Trigonal LaInGeN2O2 from first principles

This crystal was derived from LaYCN2O2 (P3m1) by replacing C by Ge, then replacing Y by In.

How was it computed?
VASP relaxed the cell in r2SCAN, with PBE PAW potentials (N, O, Ge_d, In_d, La), a 520 eV cutoff, Gaussian smearing of 0.02 eV. A copy was also relaxed with the hybrid HSE06 (VASP) and PBEsol (VASP).

Computing times, on virtual CPUs of a shared Intel Xeon server
Method | k-points | One run
r2SCAN (VASP) | 7×7×3 | not given
PBEsol (VASP) | 7×7×3 | not given
rSCAN (GPAW) | 7×7×3 | 7.4 min on 2 CPUs
MS-PBEl (VASP) | 7×7×3 | not given
DD-RSH-CAM (VASP) | 4×4×2 | not given
HSE06 (VASP) | 4×4×2 | not given
RPA@r2SCAN (VASP) | n/a | not given
One run is the wall time to compute the 7-atom cell from scratch, at fixed geometry with those k-points, plus any analysis of its bands, orbitals and charges, which differs between methods. One run of DD-RSH-CAM (VASP) leaves out the run for its permittivity. Semilocal runs correct the energies, forces and stresses of HSE06 (VASP) for a coarse k-mesh, and a single run's time leaves them out. The RPA's time for a cell covers about twenty starts of its program, on the primitive cell and several k-meshes, which count as one run.

A machine-learned potential finds that this structure, once disturbed, distorts and gains at least 176 meV per atom. The HSE06 k-mesh is coarse, which can put its gap about 0.05 eV off.

Where are the atoms?
{"space_group": "P3m1 (No. 156)", "abc_angstrom": [3.785, 3.785, 9.191], "angles": [90, 90, 120], "sites": [["Ge", "1a", 0, 0, 0.6697], ["N", "1a", 0, 0, 0.4851], ["N", "1a", 0, 0, 0.8528], ["O", "1b", 0.3333, 0.6667, 0.292], ["O", "1c", 0.6667, 0.3333, 0.1009], ["In", "1c", 0.6667, 0.3333, 0.3492], ["La", "1b", 0.3333, 0.6667, 0.0184]]}

What is known of its stability?
At 0 K, r2SCAN finds it unstable against strain. The RPA's numerical error is about 5 meV per atom in a crystal with a clear gap and 15 in one without, or at times three times that, so it doesn't resolve smaller differences. In RPA@r2SCAN (VASP), at the r2SCAN geometry, this crystal's formation energy from the elements is −1.035 eV/atom.

What does the calculation predict?
Band gap (eV): r2SCAN gives 1.18, HSE06 gives 1.90, PBEsol gives 0.80
Formation energy (eV/atom): r2SCAN gives −1.135, HSE06 gives −0.969, PBEsol gives −1.023
Volume per atom (Å³): r2SCAN gives 16.29, HSE06 gives 16.20, PBEsol gives 16.01
Harmonic-mean electron mass (m_e): r2SCAN gives 0.366, HSE06 gives 0.344, PBEsol gives 0.352
Harmonic-mean hole mass (m_e): r2SCAN gives 1.47, PBEsol gives 1.42
Highest TO phonon at Γ (cm⁻¹): PBEsol gives 962

In r2SCAN the gap is indirect; the valence edge is mainly O p and N p.